WCu2Ag (P4/mmm)

WCu2Ag was derived from WPd2Ag (P4/mmm) by replacing Pd by Cu.

The geometry is from r2SCAN (500 eV cutoff) under symmetry constraints. Values from the hybrid HSE06 follow a separate relaxation.

Computing times, on virtual CPUs of a shared AMD EPYC server
Method | k-points | One run
r2SCAN | 14×14×5 | 28 s on 1 CPU
r2SCAN+SOC | 14×14×5 | 79 s on 1 CPU
HSE06 | 11×11×4 | 62 s on 4 CPUs
One run is the wall time to compute the 4-atom cell from scratch, at fixed geometry with those k-points, plus any analysis of its bands, orbitals and charges, which differs between methods.

The plasma energy is the unscreened one, from the bands' slopes on the Fermi surface, which was sampled on a fine grid of its own, and not on the k-mesh. It is not the plasmon's energy, which is shifted by transitions between bands. Among metals that have been measured, Drude fits to optical data mostly come within 10% of such values for simple and noble metals. They are up to about 40% lower for transition metals and their compounds, and lower still for strongly correlated ones. The mean over directions is a root mean square, and can be far from the value in any one direction: here the values in the basal plane and along c differ by a factor of up to 1.6. Spin-orbit coupling can matter with W: in tests on metals with 5d elements, it lowered the plasma energy by 5% typically and 17% at most. The resistivity is only the part that phonons cause in a perfect, ordered crystal, by the Boltzmann equation with harmonic phonons and no thermal expansion. In tests, half of 74 compounds measured 1.1 to 2 times r2SCAN's value, or 1.2 to 2.1 times PBEsol's, in part from their defects. A quarter measured more, carbides often several times as much, and a few about a third less than was computed. Spin-orbit coupling is left out, and can matter with W: in tests with Ta, W, Re, Ir and Pt, leaving it out put the resistivity 4 to 36% low. The mean over directions is the inverse of the mean conductivity, and is near a polycrystal's value. HSE06 tends to make a metal's bands too wide and its moments too large, so a GGA is often nearer to measurement.

The crystal is tetragonal, P4/mmm (No. 123), with a = 2.695 Å, c = 7.725 Å. Its sites are Cu 2h (1/2, 1/2, 0.245); Ag 1b (0, 0, 1/2); W 1a (0, 0, 0).

Property | r2SCAN | HSE06
Formation energy (eV/atom) | 0.273 | 0.318
Volume per atom (Å³) | 14.03 | 14.27
Resistivity from phonons at 300 K (mean over directions), in μΩ cm | 11.6 | n/a
Drude plasma energy (mean over directions), in eV | 5.97 | n/a

It has no band gap in r2SCAN, and the states at the Fermi level are mainly W d and Cu d. It has none in HSE06 either. The force field EAM has no result, as it relaxes the crystal to another structure.

At 0 K, r2SCAN finds no imaginary vibration in a supercell of 200 atoms. In r2SCAN it is unstable against its elements.